Relaxed structures: PtNi3

In PtNi3, every Ni atom was replaced by Fe or Cu. Each began in the structure of PtNi3, and the atoms and the lattice relaxed within its symmetry.

PtCu3 (Pm-3m), held on the lattice of PtNi3, relaxed in PBE (VASP):
{"group": "Pm-3m", "cell": {"a": 3.655}, "sites": [["Cu", "3c", 0, 0.5, 0.5], ["Pt", "1a", 0, 0, 0]]}
